Relaxed structures: Ta4WMo

The outermost plane of W on both faces of a (110) film of Ta4WMo was replaced by Ti, Cr or Fe. The film has 24 atoms in its cell. They relaxed, at the in-plane lattice that an earlier step gave it.

A (110) film of Ta4WMo, about 9 Å thick, relaxed in PBEsol:
24
Lattice="9.7739 0 0 0 4.5465 0 0 0 19.815" pbc="T T F"
Ta 1.545 0 6.579
Mo 4.887 0 6.569
Ta 8.229 0 6.579
W 0 2.273 6.58
Ta 3.344 2.273 6.599
Ta 6.43 2.273 6.599
W 0 0 8.772
Ta 3.314 0 8.76
Ta 6.46 0 8.76
Ta 1.586 2.273 8.762
Mo 4.887 2.273 8.77
Ta 8.188 2.273 8.762
Mo 4.887 0 11.045
W 0 2.273 11.043
Ta 1.586 0 11.053
Ta 8.188 0 11.053
Ta 3.314 2.273 11.055
Ta 6.46 2.273 11.055
W 0 0 13.235
Ta 3.344 0 13.216
Ta 6.43 0 13.216
Ta 1.545 2.273 13.235
Mo 4.887 2.273 13.246
Ta 8.229 2.273 13.235

A (110) film of Ta4WMo, about 9 Å thick, relaxed in r2SCAN:
24
Lattice="9.7739 0 0 0 4.5465 0 0 0 19.815" pbc="T T F"
Ta 1.543 0 6.532
Mo 4.887 0 6.508
Ta 8.231 0 6.532
W 0 2.273 6.527
Ta 3.345 2.273 6.551
Ta 6.429 2.273 6.551
Ta 3.319 0 8.75
Ta 6.455 0 8.75
Ta 1.58 2.273 8.749
Ta 8.194 2.273 8.749
W 0 0 8.757
Mo 4.887 2.273 8.754
Ta 1.58 0 11.066
Mo 4.887 0 11.061
Ta 8.194 0 11.066
W 0 2.273 11.058
Ta 3.319 2.273 11.065
Ta 6.455 2.273 11.065
W 0 0 13.288
Ta 3.345 0 13.263
Ta 6.429 0 13.263
Ta 1.543 2.273 13.283
Mo 4.887 2.273 13.307
Ta 8.231 2.273 13.283

A (110) film of Ta4WMo, about 9 Å thick, with Ti for the outermost W, relaxed in PBEsol:
24
Lattice="9.7739 0 0 0 4.5465 0 0 0 19.6761" pbc="T T F"
Ti 0 2.273 6.423
Ta 1.604 0 6.543
Mo 4.887 0 6.51
Ta 8.17 0 6.543
Ta 3.341 2.273 6.537
Ta 6.433 2.273 6.537
W 0 0 8.681
Ta 3.316 0 8.696
Ta 6.458 0 8.696
Ta 1.574 2.273 8.705
Mo 4.887 2.273 8.703
Ta 8.199 2.273 8.705
Ta 1.574 0 10.971
Mo 4.887 0 10.974
Ta 8.199 0 10.971
W 0 2.273 10.995
Ta 3.316 2.273 10.981
Ta 6.458 2.273 10.981
Ta 3.341 0 13.139
Ta 6.433 0 13.139
Ta 1.604 2.273 13.133
Ta 8.17 2.273 13.133
Mo 4.887 2.273 13.166
Ti 0 0 13.253

A (110) film of Ta4WMo, about 9 Å thick, with Ti for the outermost W, relaxed in r2SCAN:
24
Lattice="9.7739 0 0 0 4.5465 0 0 0 19.6761" pbc="T T F"
Mo 4.887 0 6.45
Ti 0 2.273 6.352
Ta 1.594 0 6.481
Ta 8.18 0 6.481
Ta 3.34 2.273 6.498
Ta 6.434 2.273 6.498
W 0 0 8.662
Ta 3.319 0 8.682
Ta 6.455 0 8.682
Ta 1.569 2.273 8.702
Mo 4.887 2.273 8.691
Ta 8.205 2.273 8.702
Ta 1.569 0 10.975
Mo 4.887 0 10.985
Ta 8.205 0 10.975
W 0 2.273 11.014
Ta 3.319 2.273 10.994
Ta 6.455 2.273 10.994
Ta 3.34 0 13.178
Ta 6.434 0 13.178
Ta 1.594 2.273 13.195
Mo 4.887 2.273 13.226
Ta 8.18 2.273 13.195
Ti 0 0 13.324

A (110) film of Ta4WMo, about 9 Å thick, with Cr for the outermost W, spin-polarized, relaxed in PBEsol:
24
Lattice="9.7739 0 0 0 4.5465 0 0 0 19.6761" pbc="T T F"
Ta 1.499 0 6.542
Mo 4.887 0 6.508
Ta 8.275 0 6.542
Ta 3.341 2.273 6.552
Ta 6.433 2.273 6.552
Cr 0 2.273 6.666
W 0 0 8.71
Ta 3.309 0 8.688
Ta 6.464 0 8.688
Ta 1.578 2.273 8.685
Mo 4.887 2.273 8.702
Ta 8.196 2.273 8.685
Ta 1.578 0 10.992
Mo 4.887 0 10.974
Ta 8.196 0 10.992
W 0 2.273 10.967
Ta 3.309 2.273 10.988
Ta 6.464 2.273 10.988
Cr 0 0 13.01
Ta 3.341 0 13.124
Ta 6.433 0 13.124
Ta 1.499 2.273 13.134
Ta 8.275 2.273 13.134
Mo 4.887 2.273 13.168

A (110) film of Ta4WMo, about 9 Å thick, with Cr for the outermost W, spin-polarized, relaxed in r2SCAN (doubtful):
24
Lattice="9.7739 0 0 0 4.5465 0 0 0 19.6761" pbc="T T F"
Ta 1.56 0 6.448
Ta 8.214 0 6.448
Mo 4.887 0 6.451
Cr 0 2.273 6.499
Ta 3.338 2.273 6.499
Ta 6.436 2.273 6.499
W 0 0 8.655
Ta 3.311 0 8.672
Ta 6.463 0 8.672
Ta 1.577 2.273 8.701
Mo 4.887 2.273 8.694
Ta 8.197 2.273 8.701
Ta 1.577 0 10.975
Mo 4.887 0 10.983
Ta 8.197 0 10.975
W 0 2.273 11.021
Ta 3.311 2.273 11.005
Ta 6.463 2.273 11.005
Cr 0 0 13.178
Ta 3.338 0 13.177
Ta 6.436 0 13.177
Ta 1.56 2.273 13.228
Mo 4.887 2.273 13.225
Ta 8.214 2.273 13.228

A (110) film of Ta4WMo, about 9 Å thick, with Fe for the outermost W, relaxed in PBEsol:
24
Lattice="9.7739 0 0 0 4.5465 0 0 0 19.6761" pbc="T T F"
Ta 1.479 0 6.542
Mo 4.887 0 6.514
Ta 8.295 0 6.542
Ta 3.333 2.273 6.552
Ta 6.441 2.273 6.552
Fe 0 2.273 6.746
W 0 0 8.708
Ta 3.301 0 8.681
Ta 6.473 0 8.681
Ta 1.576 2.273 8.68
Mo 4.887 2.273 8.7
Ta 8.198 2.273 8.68
Ta 1.576 0 10.996
Mo 4.887 0 10.976
Ta 8.198 0 10.996
W 0 2.273 10.968
Ta 3.301 2.273 10.995
Ta 6.473 2.273 10.995
Fe 0 0 12.931
Ta 3.333 0 13.124
Ta 6.441 0 13.124
Ta 1.479 2.273 13.135
Ta 8.295 2.273 13.135
Mo 4.887 2.273 13.162

A (110) film of Ta4WMo, about 9 Å thick, with Fe for the outermost W, relaxed in r2SCAN:
24
Lattice="9.7739 0 0 0 4.5465 0 0 0 19.6761" pbc="T T F"
Ta 1.468 0 6.496
Mo 4.887 0 6.456
Ta 8.306 0 6.496
Ta 3.334 2.273 6.513
Ta 6.44 2.273 6.513
Fe 0 2.273 6.706
W 0 0 8.691
Ta 3.303 0 8.671
Ta 6.471 0 8.671
Ta 1.573 2.273 8.669
Mo 4.887 2.273 8.684
Ta 8.201 2.273 8.669
Ta 1.573 0 11.007
Mo 4.887 0 10.992
Ta 8.201 0 11.007
W 0 2.273 10.985
Ta 3.303 2.273 11.006
Ta 6.471 2.273 11.006
Fe 0 0 12.97
Ta 3.334 0 13.163
Ta 6.44 0 13.163
Ta 1.468 2.273 13.18
Mo 4.887 2.273 13.22
Ta 8.306 2.273 13.18
